Relaxed structures: AlB2N3

A uniaxial stress strained AlB2N3 along [010]. Positive strain is tensile. Indices refer to the conventional cell of the ordered crystal (Imm2). On the cubic axes of the simpler crystal in which B and Al aren't told apart, [010] is of the type <110>. The atoms and the rest of the lattice relaxed, so that the only stress is the imposed one.

AlB2N3 (Imm2), relaxed in optPBE-vdW (VASP):
{"group": "Imm2", "cell": {"a": 2.742, "b": 8.229, "c": 3.943}, "sites": [["Al", "2b", 0, 0.5, 0.0015], ["B", "4d", 0, 0.1706, 0.9944], ["N", "2a", 0, 0, 0.8102], ["N", "4d", 0, 0.3141, 0.7248]]}

AlB2N3 (Imm2), relaxed in LAK (VASP):
{"group": "Imm2", "cell": {"a": 2.735, "b": 8.2, "c": 3.926}, "sites": [["Al", "2b", 0, 0.5, 0.002], ["B", "4d", 0, 0.1705, 0.9944], ["N", "2a", 0, 0, 0.8078], ["N", "4d", 0, 0.3149, 0.7258]]}

AlB2N3 (Imm2), -0.5% uniaxial strain along [010], relaxed in r2SCAN (VASP):
{"group": "Imm2", "cell": {"a": 2.724, "b": 8.135, "c": 3.923}, "sites": [["Al", "2b", 0, 0.5, 0.0022], ["B", "4d", 0, 0.1705, 0.9944], ["N", "2a", 0, 0, 0.8092], ["N", "4d", 0, 0.3144, 0.7249]]}

AlB2N3 (Imm2), -0.5% uniaxial strain along [010], relaxed in PBEsol (Quantum ESPRESSO):
{"group": "Imm2", "cell": {"a": 2.716, "b": 8.135, "c": 3.926}, "sites": [["Al", "2b", 0, 0.5, 0.9986], ["B", "4d", 0, 0.1707, 0.0051], ["N", "2a", 0, 0, 0.1874], ["N", "4d", 0, 0.3133, 0.2769]]}

AlB2N3 (Imm2), -0.5% uniaxial strain along [010], relaxed in optPBE-vdW (VASP):
{"group": "Imm2", "cell": {"a": 2.742, "b": 8.188, "c": 3.951}, "sites": [["Al", "2b", 0, 0.5, 0.9979], ["B", "4d", 0, 0.1705, 0.0056], ["N", "2a", 0, 0, 0.1899], ["N", "4d", 0, 0.3141, 0.2755]]}

AlB2N3 (Imm2), -0.5% uniaxial strain along [010], relaxed in LAK (VASP):
{"group": "Imm2", "cell": {"a": 2.735, "b": 8.159, "c": 3.934}, "sites": [["Al", "2b", 0, 0.5, 0.0026], ["B", "4d", 0, 0.1704, 0.9943], ["N", "2a", 0, 0, 0.8077], ["N", "4d", 0, 0.3149, 0.7256]]}

AlB2N3 (Imm2), -1% uniaxial strain along [010], relaxed in r2SCAN (VASP):
{"group": "Imm2", "cell": {"a": 2.724, "b": 8.094, "c": 3.931}, "sites": [["Al", "2b", 0, 0.5, 0.0028], ["B", "4d", 0, 0.1705, 0.9944], ["N", "2a", 0, 0, 0.8091], ["N", "4d", 0, 0.3145, 0.7247]]}

AlB2N3 (Imm2), -1% uniaxial strain along [010], relaxed in PBEsol (Quantum ESPRESSO):
{"group": "Imm2", "cell": {"a": 2.716, "b": 8.094, "c": 3.934}, "sites": [["Al", "2b", 0, 0.5, 0.998], ["B", "4d", 0, 0.1707, 0.0051], ["N", "2a", 0, 0, 0.1875], ["N", "4d", 0, 0.3133, 0.2772]]}

AlB2N3 (Imm2), -1% uniaxial strain along [010], relaxed in optPBE-vdW (VASP):
{"group": "Imm2", "cell": {"a": 2.742, "b": 8.147, "c": 3.959}, "sites": [["Al", "2b", 0, 0.5, 0.0027], ["B", "4d", 0, 0.1705, 0.9943], ["N", "2a", 0, 0, 0.81], ["N", "4d", 0, 0.3142, 0.7243]]}

AlB2N3 (Imm2), -1% uniaxial strain along [010], relaxed in LAK (VASP):
{"group": "Imm2", "cell": {"a": 2.735, "b": 8.118, "c": 3.942}, "sites": [["Al", "2b", 0, 0.5, 0.0032], ["B", "4d", 0, 0.1704, 0.9943], ["N", "2a", 0, 0, 0.8076], ["N", "4d", 0, 0.315, 0.7253]]}

AlB2N3 (Imm2), -1.5% uniaxial strain along [010], relaxed in r2SCAN (VASP):
{"group": "Imm2", "cell": {"a": 2.723, "b": 8.053, "c": 3.939}, "sites": [["Al", "2b", 0, 0.5, 0.0034], ["B", "4d", 0, 0.1705, 0.9944], ["N", "2a", 0, 0, 0.809], ["N", "4d", 0, 0.3145, 0.7244]]}

AlB2N3 (Imm2), -1.5% uniaxial strain along [010], relaxed in PBEsol (Quantum ESPRESSO):
{"group": "Imm2", "cell": {"a": 2.715, "b": 8.054, "c": 3.943}, "sites": [["Al", "2b", 0, 0.5, 0.9973], ["B", "4d", 0, 0.1707, 0.0051], ["N", "2a", 0, 0, 0.1877], ["N", "4d", 0, 0.3134, 0.2774]]}

AlB2N3 (Imm2), -1.5% uniaxial strain along [010], relaxed in optPBE-vdW (VASP):
{"group": "Imm2", "cell": {"a": 2.741, "b": 8.106, "c": 3.967}, "sites": [["Al", "2b", 0, 0.5, 0.9967], ["B", "4d", 0, 0.1705, 0.0057], ["N", "2a", 0, 0, 0.1901], ["N", "4d", 0, 0.3142, 0.2759]]}

AlB2N3 (Imm2), -1.5% uniaxial strain along [010], relaxed in LAK (VASP):
{"group": "Imm2", "cell": {"a": 2.734, "b": 8.077, "c": 3.949}, "sites": [["Al", "2b", 0, 0.5, 0.0037], ["B", "4d", 0, 0.1703, 0.9942], ["N", "2a", 0, 0, 0.8076], ["N", "4d", 0, 0.315, 0.7251]]}

AlB2N3 (Imm2), -1.5% uniaxial strain along [010], other dimensions held, relaxed in r2SCAN (VASP):
{"group": "Imm2", "cell": {"a": 2.724, "b": 8.053, "c": 3.914}, "sites": [["Al", "2b", 0, 0.5, 0.9969], ["B", "4d", 0, 0.1705, 0.0055], ["N", "2a", 0, 0, 0.1909], ["N", "4d", 0, 0.3144, 0.2755]]}

AlB2N3 (Imm2), -1.5% uniaxial strain along [010], other dimensions held, relaxed in PBEsol (Quantum ESPRESSO):
{"group": "Imm2", "cell": {"a": 2.716, "b": 8.054, "c": 3.917}, "sites": [["Al", "2b", 0, 0.5, 0.0023], ["B", "4d", 0, 0.1707, 0.9951], ["N", "2a", 0, 0, 0.8124], ["N", "4d", 0, 0.3133, 0.7226]]}

AlB2N3 (Imm2), -1.5% uniaxial strain along [010], other dimensions held, relaxed in optPBE-vdW (VASP):
{"group": "Imm2", "cell": {"a": 2.742, "b": 8.106, "c": 3.943}, "sites": [["Al", "2b", 0, 0.5, 0.003], ["B", "4d", 0, 0.1705, 0.9944], ["N", "2a", 0, 0, 0.8099], ["N", "4d", 0, 0.3141, 0.7241]]}

AlB2N3 (Imm2), -1.5% uniaxial strain along [010], other dimensions held, relaxed in LAK (VASP):
{"group": "Imm2", "cell": {"a": 2.735, "b": 8.077, "c": 3.926}, "sites": [["Al", "2b", 0, 0.5, 0.9965], ["B", "4d", 0, 0.1704, 0.0057], ["N", "2a", 0, 0, 0.1924], ["N", "4d", 0, 0.3149, 0.2749]]}
